Crystal record: SnGeBi2Se5 (Cm)

The starting structure is that of Ge2Sb2Te5 (Cm), with half of the Ge replaced by Sn and Sb replaced by Bi and Te replaced by Se in one ordered arrangement.

How was it computed?
We optimised the atoms and lattice with plane-wave HSE06 in our DFT code, keeping the symmetry. We then ran the hybrid HISS+SOC (our DFT code) on the result. For comparison we relaxed it with r2SCAN (our DFT code).

Computing times, on virtual CPUs of a shared AMD EPYC server
Method | k-points | One run
HSE06 (our DFT code) | 5×5×4 | 2.2 min on 4 CPUs
r2SCAN (our DFT code) | 5×5×4 | 2.4 min on 1 CPU
rSCAN (VASP) | 5×5×4 | not given
SCAN+rVV10 (VASP) | 5×5×4 | not given
HISS+SOC (our DFT code) | 3×3×2 | 4.7 min on 4 CPUs
One run is the wall time to compute the 9-atom cell from scratch, at fixed geometry with those k-points, plus any analysis of its bands, orbitals and charges, which differs between methods. Semilocal runs correct the energies, forces and stresses of HISS+SOC (our DFT code) for a coarse k-mesh, and a single run's time leaves them out.

HISS is a doubly range-separated hybrid on PBE, with exact exchange only at middle range.

Where are the atoms?
The crystal is monoclinic, Cm (No. 8), with a = 13.381 Å, b = 5.855 Å, c = 9.414 Å, β = 134.1°. Its sites are Ge 2a (0.0725, 0, 0.355); Se 2a (0.8166, 0, 0.197), 2a (0.4142, 0, 0.611), 2a (0.0139, 0, 0.036), 2a (0.5883, 0, 0.391), 2a (0.2179, 0, 0.823); Sn 2a (0.4854, 0, 0.985); Bi 2a (0.6782, 0, 0.777), 2a (0.3128, 0, 0.224). Sn has 6 Se at 2.75 to 3.36 Å; Ge has 6 Se at 2.52 to 3.37 Å; Bi has 6 Se at 2.69 to 3.30 Å.

What does the calculation predict?
Property | HSE06 | r2SCAN | HISS+SOC
Band gap (eV) | 0.54 | 0.34 | 0.31
Formation energy (eV/atom) | −0.308 | −0.329 | n/a
Volume per atom (Å³) | 29.43 | 29.43 | n/a
Harmonic-mean electron mass (m_e) | n/a | 0.159 | n/a
Harmonic-mean hole mass (m_e) | n/a | 0.31 | n/a

In HSE06 the gap is indirect.

What is known of its stability?
At 0 K, PBEsol in our DFT code finds it unstable, with imaginary vibration at the zone centre (down to 50i cm⁻¹).